Computed properties of MgHf2Au3 (P4/mmm)

This crystal was modelled from MgTi2Pd3 (P4/mmm) by replacing Pd by Au, then replacing Ti by Hf.

Method
We optimised the atoms and lattice with plane-wave r2SCAN in our DFT code, keeping the symmetry. For comparison we relaxed it with the hybrid HSE06 (our DFT code), PBEsol (our DFT code) and the machine-learned potential SevenNet-l3i5.

Computing times, on virtual CPUs of a shared Intel Xeon server
Method | k-points | One run
r2SCAN (our DFT code) | 13×13×4 | 2.4 min on 1 CPU
r2SCAN (VASP) | 13×13×4 | not given
PBEsol (our DFT code) | 13×13×4 | 72 s on 1 CPU
r2SCAN+rVV10 (our DFT code) | 13×13×4 | 72 s on 1 CPU
mBEEF (VASP) | 13×13×4 | not given
HSE06 (our DFT code) | 11×11×3 | 57 s on 6 CPUs
SevenNet-l3i5 | n/a | under 1 s on 1 CPU
One run is the wall time to compute the 6-atom cell from scratch, at fixed geometry with those k-points, plus any analysis of its bands, orbitals and charges, which differs between methods.

HSE06 tends to make a metal's bands too wide and its moments too large, so a GGA is often nearer to measurement. The density of states is a broadened average over interpolated bands, and can be 20% or more from the value at the Fermi level itself.

Properties
Formation energy (eV/atom): r2SCAN gives −0.504, HSE06 gives −0.465, PBEsol gives −0.517, SevenNet-l3i5 gives −0.534
Volume per atom (Å³): r2SCAN gives 18.67, HSE06 gives 18.94, PBEsol gives 18.30, SevenNet-l3i5 gives 19.26
Bulk modulus (GPa): PBEsol gives 118, SevenNet-l3i5 gives 109
Density of states at E_F (states/eV per atom): r2SCAN gives 0.74, HSE06 gives 0.62, PBEsol gives 0.74
Highest phonon at Γ (cm⁻¹): r2SCAN gives 234, HSE06 gives 222, PBEsol gives 235, SevenNet-l3i5 gives 228

It has no band gap in r2SCAN. It has none in HSE06 either. The hybrid HISS in our DFT code has no result, as it relaxes the crystal to another structure.

Stability
At 0 K, r2SCAN finds no imaginary vibration at the zone centre, though SevenNet-l3i5 finds it unstable, with imaginary vibration in a supercell of 24 atoms (down to 44i cm⁻¹).

Structure
The crystal is tetragonal (P4/mmm). Its primitive cell in fractional coordinates:
a, b, c = 3.175, 3.175, 11.111 Å; α, β, γ = 90°, 90°, 90°
Mg 0 0 0
Hf 0 0 0.3268
Hf 0 0 0.6732
Au 0.5 0.5 0.5
Au 0.5 0.5 0.1599
Au 0.5 0.5 0.8401